Relaxed structures: CoAl

One point defect at a time was put into CoAl: Al vacancy; Co vacancy; O interstitial. The perfect cell has 32 atoms. Its lattice was held, and the atoms relaxed.

A neutral Al vacancy in CoAl (Pm-3m), 32-atom cell, relaxed in PBE (VASP):
{"group": "Fm-3m", "cell": {"a": 11.406}, "sites": [["Al", "4b", 0, 0, 0.5], ["Al", "8c", 0.25, 0.25, 0.25], ["Al", "24d", 0, 0.25, 0.25], ["Al", "24e", 0, 0, 0.2465], ["Co", "32f", 0.1244, 0.1244, 0.3756], ["Co", "32f", 0.1246, 0.1246, 0.1246]]}

A neutral Co vacancy in CoAl (Pm-3m), 32-atom cell, spin-polarized, relaxed in PBE (VASP):
{"group": "Fm-3m", "cell": {"a": 11.406}, "sites": [["Al", "32f", 0.1219, 0.1219, 0.1219], ["Al", "32f", 0.1251, 0.1251, 0.3749], ["Co", "4b", 0, 0, 0.5], ["Co", "8c", 0.25, 0.25, 0.25], ["Co", "24d", 0, 0.25, 0.25], ["Co", "24e", 0, 0, 0.2533]]}

A neutral O interstitial in CoAl (Pm-3m), 32-atom cell, spin-polarized, relaxed in PBE (VASP):
{"group": "Fmm2", "cell": {"a": 11.406, "b": 11.406, "c": 11.406}, "sites": [["Al", "8d", 0.1241, 0, 0.8759], ["Al", "8d", 0.1241, 0, 0.6278], ["Al", "8d", 0.1243, 0, 0.1276], ["Al", "8d", 0.1246, 0, 0.3764], ["Al", "16e", 0.1278, 0.2453, 0.8797], ["Al", "16e", 0.128, 0.2453, 0.6239], ["Co", "8c", 0, 0.1203, 0.7519], ["Co", "8c", 0, 0.1255, 0.0041], ["Co", "8c", 0, 0.1258, 0.4999], ["Co", "8c", 0, 0.1608, 0.2514], ["Co", "16e", 0.2479, 0.1257, 0.2518], ["Co", "16e", 0.25, 0.1231, 0.5018], ["O", "4a", 0, 0, 0.2539]]}
